Relaxed structures: RbMnF3

In RbMnF3, one Mn atom in 8 was replaced by Cr or Fe. All runs used one cell of 40 atoms, in which the atoms and the lattice relaxed.

Cr substituting for Mn in RbMnF3 (Pm-3m), 1 in 8, spin-polarized, relaxed in PBEsol (GPAW):
{"group": "P4/mmm", "cell": {"a": 8.396, "c": 8.544}, "sites": [["Cr", "1c", 0.5, 0.5, 0], ["F", "2g", 0, 0, 0.2488], ["F", "2h", 0.5, 0.5, 0.2612], ["F", "4i", 0, 0.5, 0.2468], ["F", "4l", 0, 0.2515, 0], ["F", "4m", 0, 0.2496, 0.5], ["F", "4n", 0.2604, 0.5, 0], ["F", "4o", 0.2464, 0.5, 0.5], ["Mn", "1a", 0, 0, 0], ["Mn", "1b", 0, 0, 0.5], ["Mn", "1d", 0.5, 0.5, 0.5], ["Mn", "2e", 0, 0.5, 0.5], ["Mn", "2f", 0, 0.5, 0], ["Rb", "8r", 0.2516, 0.2516, 0.2514]]}

Fe substituting for Mn in RbMnF3 (Pm-3m), 1 in 8, spin-polarized, relaxed in PBEsol (GPAW):
{"group": "Pm-3m", "cell": {"a": 8.429}, "sites": [["F", "6e", 0, 0, 0.2503], ["F", "6f", 0.2527, 0.5, 0.5], ["F", "12h", 0, 0.2506, 0.5], ["Fe", "1b", 0.5, 0.5, 0.5], ["Mn", "1a", 0, 0, 0], ["Mn", "3c", 0, 0.5, 0.5], ["Mn", "3d", 0, 0, 0.5], ["Rb", "8g", 0.2511, 0.2511, 0.2511]]}
